Relaxed structures: CdAl2O4

One point defect at a time was put into CdAl2O4: Al vacancy; Al-on-Cd antisite. The perfect cell has 28 atoms. Its lattice was held, and the atoms relaxed.

A neutral Al-on-Cd antisite in CdAl2O4 (Fd-3m), 28-atom cell, relaxed in PBE (VASP):
{"group": "P-4m2", "cell": {"a": 5.994, "c": 8.476}, "sites": [["Al", "1d", 0, 0, 0.5], ["Al", "4j", 0, 0.2468, 0.1275], ["Al", "4k", 0.2541, 0.5, 0.3814], ["Cd", "1b", 0.5, 0.5, 0], ["Cd", "2g", 0, 0.5, 0.7517], ["O", "4j", 0, 0.2083, 0.8958], ["O", "4j", 0, 0.2595, 0.3785], ["O", "4k", 0.2031, 0.5, 0.1607], ["O", "4k", 0.2906, 0.5, 0.604]]}
